Fe3Ag3Ga2 (Pmmm)

This crystal was modelled from Co3Ag3Ga2 (Pmmm; itself made from Ni3Fe by substitution) by replacing Co by Fe.

VASP relaxed the cell in PBE, with PBE PAW potentials (Fe, Ga_d, Ag), a 450 eV cutoff, Gaussian smearing of 0.1 eV. A copy was also relaxed with the machine-learned potential MACE-MPA-0.

Computing times, on virtual CPUs of a shared server
Method | k-points | One run
PBE (VASP) | 10×10×6 | 4.1 min on 8 CPUs
MACE-MPA-0 | n/a | under 1 s on 1 CPU
One run is the wall time to compute the 8-atom cell from scratch, at fixed geometry with those k-points, plus any analysis of its bands, orbitals and charges, which differs between methods.

The density of states is a broadened average over interpolated bands, and can be 20% or more from the value at the Fermi level itself. Bulk Fe3Ag3Ga2 was computed with parallel spins. At its relaxed geometry under PBE, one antiparallel start ends about 285 meV per magnetic atom higher, and no other order was tried.

Property | PBE | MACE-MPA-0
Formation energy (eV/atom) | 0.153 | 0.141
Spin moment per atom (μB) | 0.90 | n/a
Volume per atom (Å³) | 14.90 | 15.05
Bulk modulus (GPa) | n/a | 103
Density of states at E_F (states/eV per atom) | 0.73 | n/a

It has no band gap in PBE, and the states at the Fermi level are mainly Fe d.

At 0 K, MACE-MPA-0 finds it unstable, with imaginary vibration in a supercell of 32 atoms (down to 36i cm⁻¹). In PBE it is unstable against its elements.

The crystal is orthorhombic (Pmmm). Its primitive cell in extended XYZ format, in Å:
8
Lattice="3.9337 0 0 0 4.0082 0 0 0 7.5611" pbc="T T T"
Fe 1.967 2.004 0
Fe 0 2.004 1.67
Fe 0 2.004 5.892
Ga 0 0 0
Ga 0 0 3.781
Ag 1.967 0 1.836
Ag 1.967 2.004 3.781
Ag 1.967 0 5.725